Relaxed structures: In5GaP6

In In5GaP6, every P atom was replaced by As or Sb. Each began in the structure of In5GaP6, and the atoms and the lattice relaxed within its symmetry.

In5GaP6 (P-4m2), relaxed in r2SCAN (our DFT code):
{"group": "P-4m2", "cell": {"a": 4.119, "c": 17.538}, "sites": [["Ga", "1b", 0.5, 0.5, 0], ["In", "1d", 0, 0, 0.5], ["In", "2e", 0, 0, 0.1584], ["In", "2f", 0.5, 0.5, 0.3292], ["P", "2g", 0, 0.5, 0.0725], ["P", "2g", 0, 0.5, 0.4146], ["P", "2g", 0, 0.5, 0.7563]]}

In5GaP6 (P-4m2), relaxed in LDA (CP2K):
{"group": "P-4m2", "cell": {"a": 4.076, "c": 17.331}, "sites": [["Ga", "1b", 0.5, 0.5, 0], ["In", "1d", 0, 0, 0.5], ["In", "2e", 0, 0, 0.1585], ["In", "2f", 0.5, 0.5, 0.3292], ["P", "2g", 0, 0.5, 0.0725], ["P", "2g", 0, 0.5, 0.4146], ["P", "2g", 0, 0.5, 0.7562]]}

In5GaAs6 (P-4m2), relaxed in r2SCAN (our DFT code):
{"group": "P-4m2", "cell": {"a": 4.266, "c": 18.128}, "sites": [["As", "2g", 0, 0.5, 0.0732], ["As", "2g", 0, 0.5, 0.4147], ["As", "2g", 0, 0.5, 0.7558], ["Ga", "1b", 0.5, 0.5, 0], ["In", "1d", 0, 0, 0.5], ["In", "2e", 0, 0, 0.1589], ["In", "2f", 0.5, 0.5, 0.3294]]}

In5GaAs6 (P-4m2), relaxed in PBEsol (our DFT code):
{"group": "P-4m2", "cell": {"a": 4.255, "c": 18.06}, "sites": [["As", "2g", 0, 0.5, 0.0732], ["As", "2g", 0, 0.5, 0.4147], ["As", "2g", 0, 0.5, 0.7558], ["Ga", "1b", 0.5, 0.5, 0], ["In", "1d", 0, 0, 0.5], ["In", "2e", 0, 0, 0.159], ["In", "2f", 0.5, 0.5, 0.3294]]}

In5GaAs6 (P-4m2), relaxed in SCAN+rVV10 (VASP):
{"group": "P-4m2", "cell": {"a": 4.246, "c": 18.035}, "sites": [["As", "2g", 0, 0.5, 0.0736], ["As", "2g", 0, 0.5, 0.4149], ["As", "2g", 0, 0.5, 0.7555], ["Ga", "1b", 0.5, 0.5, 0], ["In", "1d", 0, 0, 0.5], ["In", "2e", 0, 0, 0.1592], ["In", "2f", 0.5, 0.5, 0.3299]]}

In5GaAs6 (P-4m2), relaxed in LDA (CP2K):
{"group": "P-4m2", "cell": {"a": 4.227, "c": 17.941}, "sites": [["As", "2g", 0, 0.5, 0.0732], ["As", "2g", 0, 0.5, 0.4147], ["As", "2g", 0, 0.5, 0.7558], ["Ga", "1b", 0.5, 0.5, 0], ["In", "1d", 0, 0, 0.5], ["In", "2e", 0, 0, 0.159], ["In", "2f", 0.5, 0.5, 0.3294]]}

In5GaSb6 (P-4m2), relaxed in PBEsol (our DFT code):
{"group": "P-4m2", "cell": {"a": 4.581, "c": 19.252}, "sites": [["Ga", "1b", 0.5, 0.5, 0], ["In", "1d", 0, 0, 0.5], ["In", "2e", 0, 0, 0.1598], ["In", "2f", 0.5, 0.5, 0.3298], ["Sb", "2g", 0, 0.5, 0.0744], ["Sb", "2g", 0, 0.5, 0.4149], ["Sb", "2g", 0, 0.5, 0.7552]]}

In5GaSb6 (P-4m2), relaxed in SCAN+rVV10 (VASP):
{"group": "P-4m2", "cell": {"a": 4.566, "c": 19.264}, "sites": [["Ga", "1b", 0.5, 0.5, 0], ["In", "1d", 0, 0, 0.5], ["In", "2e", 0, 0, 0.1598], ["In", "2f", 0.5, 0.5, 0.3297], ["Sb", "2g", 0, 0.5, 0.0745], ["Sb", "2g", 0, 0.5, 0.4149], ["Sb", "2g", 0, 0.5, 0.7552]]}

In5GaSb6 (P-4m2), relaxed in LDA (CP2K):
{"group": "P-4m2", "cell": {"a": 4.54, "c": 19.098}, "sites": [["Ga", "1b", 0.5, 0.5, 0], ["In", "1d", 0, 0, 0.5], ["In", "2e", 0, 0, 0.1598], ["In", "2f", 0.5, 0.5, 0.3299], ["Sb", "2g", 0, 0.5, 0.0744], ["Sb", "2g", 0, 0.5, 0.4149], ["Sb", "2g", 0, 0.5, 0.7552]]}

In5GaAs6 (P-4m2), held on the lattice of In5GaP6, relaxed in r2SCAN (our DFT code):
{"group": "P-4m2", "cell": {"a": 4.119, "c": 17.538}, "sites": [["As", "2g", 0, 0.5, 0.0724], ["As", "2g", 0, 0.5, 0.4146], ["As", "2g", 0, 0.5, 0.7563], ["Ga", "1b", 0.5, 0.5, 0], ["In", "1d", 0, 0, 0.5], ["In", "2e", 0, 0, 0.1584], ["In", "2f", 0.5, 0.5, 0.3291]]}

In5GaAs6 (P-4m2), held on the lattice of In5GaP6, relaxed in PBEsol (our DFT code):
{"group": "P-4m2", "cell": {"a": 4.102, "c": 17.442}, "sites": [["As", "2g", 0, 0.5, 0.0723], ["As", "2g", 0, 0.5, 0.4146], ["As", "2g", 0, 0.5, 0.7563], ["Ga", "1b", 0.5, 0.5, 0], ["In", "1d", 0, 0, 0.5], ["In", "2e", 0, 0, 0.1583], ["In", "2f", 0.5, 0.5, 0.3291]]}

In5GaAs6 (P-4m2), held on the lattice of In5GaP6, relaxed in SCAN+rVV10 (VASP):
{"group": "P-4m2", "cell": {"a": 4.103, "c": 17.423}, "sites": [["As", "2g", 0, 0.5, 0.0725], ["As", "2g", 0, 0.5, 0.4144], ["As", "2g", 0, 0.5, 0.7564], ["Ga", "1b", 0.5, 0.5, 0], ["In", "1d", 0, 0, 0.5], ["In", "2e", 0, 0, 0.1584], ["In", "2f", 0.5, 0.5, 0.3288]]}

In5GaAs6 (P-4m2), held on the lattice of In5GaP6, relaxed in LDA (CP2K):
{"group": "P-4m2", "cell": {"a": 4.076, "c": 17.332}, "sites": [["As", "2g", 0, 0.5, 0.0723], ["As", "2g", 0, 0.5, 0.4146], ["As", "2g", 0, 0.5, 0.7563], ["Ga", "1b", 0.5, 0.5, 0], ["In", "1d", 0, 0, 0.5], ["In", "2e", 0, 0, 0.1583], ["In", "2f", 0.5, 0.5, 0.3291]]}
